Relaxed structures: WFe3Ni4

Hydrostatic pressure was applied to WFe3Ni4. The atoms and the lattice relaxed at each pressure.

WFe3Ni4 (I4/mmm), at 2 GPa, spin-polarized, relaxed in PBEsol (VASP):
{"group": "I4/mmm", "cell": {"a": 3.484, "c": 14.538}, "sites": [["Fe", "2b", 0, 0, 0.5], ["Fe", "4e", 0, 0, 0.2515], ["Ni", "8g", 0, 0.5, 0.1276], ["W", "2a", 0, 0, 0]]}

WFe3Ni4 (I4/mmm), at 4 GPa, spin-polarized, relaxed in PBEsol (VASP):
{"group": "I4/mmm", "cell": {"a": 3.474, "c": 14.499}, "sites": [["Fe", "2b", 0, 0, 0.5], ["Fe", "4e", 0, 0, 0.2515], ["Ni", "8g", 0, 0.5, 0.1277], ["W", "2a", 0, 0, 0]]}

WFe3Ni4 (I4/mmm), at 8 GPa, spin-polarized, relaxed in PBEsol (VASP):
{"group": "I4/mmm", "cell": {"a": 3.456, "c": 14.423}, "sites": [["Fe", "2b", 0, 0, 0.5], ["Fe", "4e", 0, 0, 0.2514], ["Ni", "8g", 0, 0.5, 0.128], ["W", "2a", 0, 0, 0]]}
